Computed properties of FeCo2PtNi4 (P4mm)

The starting structure is that of Ni3Fe (Pm-3m), with 1/3 of the Ni replaced by Co and 1/2 of the Fe replaced by Pt in one ordered arrangement.

How was it computed?
We optimised the atoms and lattice with plane-wave PBE in VASP, keeping the symmetry. We then ran r2SCAN (VASP) on the result. For comparison we relaxed it with the machine-learned potential MACE-MPA-0.

Computing times, on virtual CPUs of a shared server
Method | k-points | Work | Runs | Total CPU time
PBE (VASP) | 11×11×5 | 5 cells of 8 atoms, relaxed | 39 | 6.4 h
r2SCAN (VASP) | 11×11×5 | 5 cells of 8 atoms, fixed geometry | 5 | 4.9 h
MACE-MPA-0 | n/a | 5 cells of 8 atoms, relaxed, some with phonons and elastic constants | 207 | 3.2 min
This crystal was computed as one of a series. A total includes any relaxation, mostly from another method's geometry, and further runs for band edges, spin states, other properties or references, whose cells and meshes can differ.

The density of states is a broadened average over interpolated bands, and can be 20% or more from the value at the Fermi level itself. Bulk FeCo2PtNi4 was computed with parallel spins. At its relaxed geometry under PBE, the lower of two antiparallel starts ends about 20 meV per magnetic atom higher, and no other order was tried.

What does the calculation predict?
Property | Method and value
Formation energy (eV/atom) | PBE gives −0.062, MACE-MPA-0 gives −0.054
Spin moment per atom (μB) | PBE gives 1.14, r2SCAN gives 1.23
Volume per atom (Å³) | PBE gives 11.67, MACE-MPA-0 gives 11.74
Bulk modulus (GPa) | MACE-MPA-0 gives 205
Density of states at E_F (states/eV per atom) | PBE gives 0.98, r2SCAN gives 0.81

It has no band gap in PBE, and the states at the Fermi level are mainly Ni d and Co d.

What is known of its stability?
At 0 K, MACE-MPA-0 finds no imaginary vibration in a supercell of 32 atoms.

Where are the atoms?
Tetragonal, P4mm (No. 99), with a = 3.599 Å, c = 7.205 Å
Fe 1a (0, 0, 0.499)
Co 2c (0, 1/2, 0.258)
Ni 1b (1/2, 1/2, 0.002), 2c (0, 1/2, 0.740), 1b (1/2, 1/2, 0.501)
Pt 1a (0, 0, 0.002)